Relaxed structures: Mo3S3Br

One point defect at a time was put into Mo3S3Br: S vacancy; Mo-on-Br antisite; Mo vacancy. The perfect cell has 28 atoms. Its lattice was held, and the atoms relaxed.

Mo3S3Br (R-3), relaxed in r2SCAN+D3(BJ):
{"group": "R-3", "cell": {"a": 9.525, "c": 10.352}, "sites": [["Br", "6c", 0, 0, 0.187], ["Mo", "18f", 0.0143, 0.1706, 0.3928], ["S", "18f", 0.0241, 0.3892, 0.2571]]}

A neutral S vacancy in Mo3S3Br (R-3), 28-atom cell, relaxed in r2SCAN:
27
Lattice="4.8081 -2.776 6.964 -4.8081 -2.776 6.964 0 -5.5519 -6.964" pbc="T T T"
Br -0.031 -5.528 -4.991
Mo 1.551 -5.665 -2.864
Mo -0.733 -4.128 -2.854
Mo -0.836 -6.764 -2.796
S 2.856 -5.793 -0.833
S -1.219 -3.024 -0.774
Mo 0.871 -4.283 -0.673
Mo 0.756 -6.924 -0.64
Mo -1.523 -5.425 -0.626
Br 0.049 -5.548 1.481
S -1.222 -8.521 2.638
S 3.216 -5.045 2.727
S -1.99 -2.981 2.753
S -3.212 -6.061 4.235
S 1.985 -8.099 4.3
S 1.19 -2.555 4.288
Br -0.024 -5.553 5.484
Mo -0.845 -6.851 7.631
Mo 1.554 -5.659 7.627
Mo -0.711 -4.228 7.632
S 1.236 -8.142 7.749
S -2.838 -5.307 7.743
S 1.532 -3.244 7.725
Mo 0.732 -6.997 9.815
Mo -1.552 -5.425 9.801
Mo 0.834 -4.275 9.779
Br 0.031 -5.57 11.946

A neutral S vacancy in Mo3S3Br (R-3), 28-atom cell, relaxed in PBEsol:
27
Lattice="4.7191 -2.7245 6.9176 -4.7191 -2.7245 6.9176 0 -5.4491 -6.9176" pbc="T T T"
Br -0.018 -5.44 -4.94
Mo 1.565 -5.58 -2.864
Mo -0.874 -6.692 -2.798
Mo -0.689 -4.035 -2.843
S 2.8 -5.725 -0.821
S -1.17 -2.949 -0.776
Mo 0.691 -6.838 -0.618
Mo -1.515 -5.344 -0.612
Mo 0.909 -4.165 -0.627
Br 0.036 -5.445 1.46
S -1.168 -8.348 2.623
S 3.097 -4.978 2.656
S -1.94 -2.978 2.702
S -3.109 -5.932 4.236
S 1.938 -7.92 4.289
S 1.14 -2.528 4.277
Br -0.007 -5.439 5.452
Mo -0.877 -6.744 7.527
Mo -0.672 -4.073 7.548
Mo 1.55 -5.569 7.555
S 1.176 -8.009 7.707
S -2.78 -5.152 7.689
S 1.584 -3.171 7.712
Mo 0.672 -6.876 9.761
Mo -1.576 -5.308 9.756
Mo 0.87 -4.17 9.752
Br -0.006 -5.456 11.846

A neutral Mo-on-Br antisite in Mo3S3Br (R-3), 28-atom cell, relaxed in r2SCAN:
{"group": "R3", "cell": {"a": 9.616, "c": 20.892}, "sites": [["Br", "3a", 0, 0, 0.4025], ["Br", "3a", 0, 0, 0.5961], ["Br", "3a", 0, 0, 0.9052], ["Mo", "3a", 0, 0, 0.1061], ["Mo", "9b", 0.0122, 0.1651, 0.2999], ["Mo", "9b", 0.0162, 0.1699, 0.8025], ["Mo", "9b", 0.1675, 0.1522, 0.6987], ["Mo", "9b", 0.1731, 0.6828, 0.8598], ["S", "9b", 0.0147, 0.3884, 0.3719], ["S", "9b", 0.0244, 0.389, 0.8704], ["S", "9b", 0.0511, 0.6911, 0.9641], ["S", "9b", 0.0594, 0.701, 0.4628]]}

A neutral Mo-on-Br antisite in Mo3S3Br (R-3), 28-atom cell, relaxed in PBEsol:
{"group": "R3", "cell": {"a": 9.438, "c": 20.753}, "sites": [["Br", "3a", 0, 0, 0.4023], ["Br", "3a", 0, 0, 0.5966], ["Br", "3a", 0, 0, 0.9042], ["Mo", "3a", 0, 0, 0.1045], ["Mo", "9b", 0.0148, 0.1704, 0.3015], ["Mo", "9b", 0.0185, 0.1737, 0.8034], ["Mo", "9b", 0.1727, 0.1544, 0.6975], ["Mo", "9b", 0.1729, 0.6859, 0.8595], ["S", "9b", 0.011, 0.3889, 0.3725], ["S", "9b", 0.0195, 0.3887, 0.8713], ["S", "9b", 0.0518, 0.6966, 0.9634], ["S", "9b", 0.0592, 0.7054, 0.4615]]}

A neutral Mo vacancy in Mo3S3Br (R-3), 28-atom cell, relaxed in r2SCAN:
27
Lattice="4.8081 -2.776 6.964 -4.8081 -2.776 6.964 0 -5.5519 -6.964" pbc="T T T"
Br 0.072 -5.686 -4.994
Mo 1.562 -5.641 -2.853
Mo -0.907 -6.832 -2.85
S -1.606 -7.88 -0.764
S 2.802 -5.813 -0.786
Mo 0.648 -6.898 -0.681
Mo -1.602 -5.42 -0.684
Mo 0.878 -4.243 -0.681
S -1.195 -3.067 -0.726
Br -0.025 -5.556 1.486
S 3.19 -5.08 2.698
S -1.155 -8.553 2.758
S -2.021 -2.989 2.773
S 2.155 -7.999 4.182
S -3.468 -6.1 4.205
S 1.175 -2.528 4.245
Br 0.006 -5.561 5.491
Mo -0.885 -6.878 7.634
Mo 1.591 -5.645 7.639
S 1.2 -8.085 7.72
S -2.799 -5.353 7.747
Mo -0.631 -4.2 7.66
S 1.647 -3.212 7.75
Mo 0.661 -6.924 9.799
Mo -1.535 -5.458 9.812
Mo 0.926 -4.209 9.832
Br -0.003 -5.535 11.951

A neutral Mo vacancy in Mo3S3Br (R-3), 28-atom cell, relaxed in PBEsol:
27
Lattice="4.7191 -2.7245 6.9176 -4.7191 -2.7245 6.9176 0 -5.4491 -6.9176" pbc="T T T"
Br 0.076 -5.576 -4.956
Mo -0.91 -6.724 -2.864
Mo 1.559 -5.566 -2.843
S -1.608 -7.73 -0.802
S 2.769 -5.732 -0.773
S -1.177 -2.974 -0.826
Mo 0.654 -6.847 -0.622
Mo -1.607 -5.306 -0.621
Mo 0.88 -4.158 -0.636
Br -0.015 -5.454 1.478
S -1.137 -8.352 2.678
S 3.13 -4.986 2.697
S -1.969 -2.958 2.706
S 2.093 -7.824 4.168
S -3.386 -5.976 4.207
S 1.151 -2.527 4.256
Br -0.003 -5.46 5.457
Mo 1.602 -5.577 7.533
Mo -0.653 -4.048 7.545
Mo -0.889 -6.741 7.562
S 1.18 -7.975 7.731
S -2.774 -5.198 7.727
S 1.635 -3.177 7.699
Mo 0.663 -6.833 9.769
Mo -1.541 -5.322 9.778
Mo 0.931 -4.101 9.788
Br 0.011 -5.424 11.862

A neutral Mo vacancy in Mo3S3Br (R-3), 28-atom cell, relaxed in r2SCAN+D3(BJ):
27
Lattice="4.7624 -2.7496 6.9015 -4.7624 -2.7496 6.9015 0 -5.4992 -6.9015" pbc="T T T"
Br 0.072 -5.615 -4.977
Mo -0.907 -6.768 -2.843
Mo 1.558 -5.597 -2.837
S -1.619 -7.811 -0.769
S 2.79 -5.778 -0.774
S -1.181 -3.012 -0.763
Mo 0.64 -6.851 -0.657
Mo -1.606 -5.361 -0.664
Mo 0.876 -4.198 -0.659
Br -0.029 -5.499 1.503
S -1.136 -8.452 2.722
S 3.148 -5.043 2.694
S -1.985 -2.98 2.733
S 2.125 -7.892 4.136
S -3.402 -6.032 4.178
S 1.154 -2.531 4.219
Br -0.008 -5.516 5.411
Mo 1.591 -5.604 7.545
Mo -0.886 -6.815 7.558
Mo -0.629 -4.143 7.571
S 1.186 -8.039 7.671
S -2.792 -5.281 7.691
S 1.655 -3.182 7.674
Mo 0.657 -6.869 9.728
Mo -1.534 -5.399 9.743
Mo 0.935 -4.159 9.754
Br 0 -5.479 11.875
